Relaxed structures: CaInGaF6

The amount of Mg in CaInGaF6 was varied, by putting it in place of one In atom in cells of 54 and 36 atoms. In each cell the atoms and the lattice relaxed.

Mg substituting for In in CaInGaF6 (P312), 16.7% Mg, relaxed in PBEsol:
{"group": "R32", "cell": {"a": 9.798, "c": 31.342}, "sites": [["Ca", "18f", 0.0087, 0.6868, 0.2576], ["F", "18f", 0.0568, 0.5214, 0.2939], ["F", "18f", 0.0568, 0.5037, 0.4446], ["F", "18f", 0.078, 0.2473, 0.2901], ["F", "18f", 0.0811, 0.5393, 0.7794], ["F", "18f", 0.0847, 0.2357, 0.4399], ["F", "18f", 0.0874, 0.2034, 0.9576], ["Ga", "18f", 0.0111, 0.3175, 0.0763], ["In", "3b", 0, 0, 0.5], ["In", "6c", 0, 0, 0.1604], ["In", "6c", 0, 0, 0.338], ["Mg", "3a", 0, 0, 0]]}

Mg substituting for In in CaInGaF6 (P312), 25% Mg, spin-polarized, relaxed in PBEsol:
{"group": "C2", "cell": {"a": 13.578, "b": 9.478, "c": 10.819, "beta": 123.02}, "sites": [["Ca", "4c", 0.2183, 0.2268, 0.9005], ["Ca", "4c", 0.2456, 0.2726, 0.356], ["F", "4c", 0.0775, 0.4096, 0.6852], ["F", "4c", 0.0944, 0.7123, 0.6493], ["F", "4c", 0.1058, 0.1358, 0.6595], ["F", "4c", 0.1144, 0.6356, 0.9012], ["F", "4c", 0.1328, 0.2543, 0.4708], ["F", "4c", 0.156, 0.664, 0.42], ["F", "4c", 0.1604, 0.9656, 0.4932], ["F", "4c", 0.1874, 0.4767, 0.2341], ["F", "4c", 0.1912, 0.753, 0.2188], ["F", "4c", 0.2057, 0.2262, 0.0999], ["F", "4c", 0.2297, 0.9519, 0.0464], ["F", "4c", 0.2332, 0.0432, 0.2886], ["Ga", "4c", 0.1725, 0.5704, 0.7882], ["Ga", "4c", 0.2344, 0.1181, 0.6266], ["In", "2a", 0, 0.1355, 0], ["In", "4c", 0.0295, 0.8721, 0.2372], ["Mg", "2b", 0, 0.2878, 0.5]]}
